Relaxed structures: Y4NbN5

Films of Y4NbN5 were cut with (100) or (110) faces. Each has the bulk's composition, and bare surfaces. Indices refer to the conventional cell of the ordered crystal (I4). On the cubic axes of the simpler crystal in which Y and Nb aren't told apart, (100) is of the type {310} and (110) is of the type {210}. The in-plane lattice was held at the bulk's, and all atoms relaxed.

The (100) surface of Y4NbN5 (I4), 11.2 Å film, relaxed in r2SCAN:
30
Lattice="7.5233 0 0 0 4.8259 0 0 0 23.7151" pbc="T T F"
Y 0.676 0.048 6.57
N 0.494 2.344 6.628
N 5.792 0.012 7.446
Y 5.944 2.454 7.359
N 3.808 2.096 8.189
Nb 3.917 0.193 8.27
N 1.602 0.01 8.685
Y 1.531 2.431 8.704
Y 6.819 0.015 9.66
N 6.791 2.432 9.658
N 4.494 4.824 10.259
Y 4.521 2.426 10.408
Y 2.213 0.004 11.087
N 2.133 2.416 11.107
N 0 0.024 11.858
Nb 0 2.435 11.858
Y 5.311 0.004 12.628
N 5.39 2.416 12.608
Y 3.002 2.426 13.307
N 3.03 4.824 13.456
Y 0.704 0.015 14.056
N 0.732 2.432 14.057
N 5.921 0.01 15.03
Y 5.992 2.431 15.011
Nb 3.607 0.193 15.445
N 3.716 2.096 15.526
N 1.731 0.012 16.27
Y 1.579 2.454 16.356
Y 6.847 0.048 17.145
N 7.029 2.344 17.087

The (100) surface of Y4NbN5 (I4), 11.2 Å film, relaxed in PBEsol:
30
Lattice="7.4628 0 0 0 4.7805 0 0 0 23.7151" pbc="T T F"
Y 0.566 0.031 6.61
N 0.487 2.35 6.644
Y 5.889 2.418 7.437
N 5.763 0.014 7.467
N 3.772 2.1 8.219
Nb 3.859 0.165 8.354
N 1.627 0.004 8.669
Y 1.522 2.396 8.727
Y 6.771 0.009 9.675
N 6.737 2.407 9.686
N 4.47 0.019 10.271
Y 4.478 2.408 10.427
Y 2.197 0.006 11.106
N 2.097 2.395 11.109
N 0 0.032 11.858
Nb 0 2.403 11.858
Y 5.265 0.006 12.609
N 5.366 2.395 12.607
Y 2.985 2.408 13.288
N 2.992 0.019 13.444
Y 0.691 0.009 14.04
N 0.725 2.407 14.029
N 5.836 0.004 15.046
Y 5.941 2.396 14.988
Nb 3.604 0.165 15.361
N 3.691 2.1 15.496
N 1.7 0.014 16.248
Y 1.574 2.418 16.278
Y 6.897 0.031 17.105
N 6.976 2.35 17.071
